Relaxed structures: GaAl3As4

In GaAl3As4, every Ga atom was replaced by B or In. Each began in the structure of GaAl3As4, and the atoms and the lattice relaxed within its symmetry.

InAl3As4 (Amm2), held on the lattice of GaAl3As4, relaxed in PBEsol (VASP):
{"group": "Amm2", "cell": {"a": 4.022, "b": 8.033, "c": 11.332}, "sites": [["Al", "2b", 0.5, 0, 0.0005], ["Al", "4d", 0, 0.2482, 0.2502], ["As", "2a", 0, 0, 0.1246], ["As", "2a", 0, 0, 0.6364], ["As", "4e", 0.5, 0.2392, 0.8695], ["In", "2b", 0.5, 0, 0.4991]]}
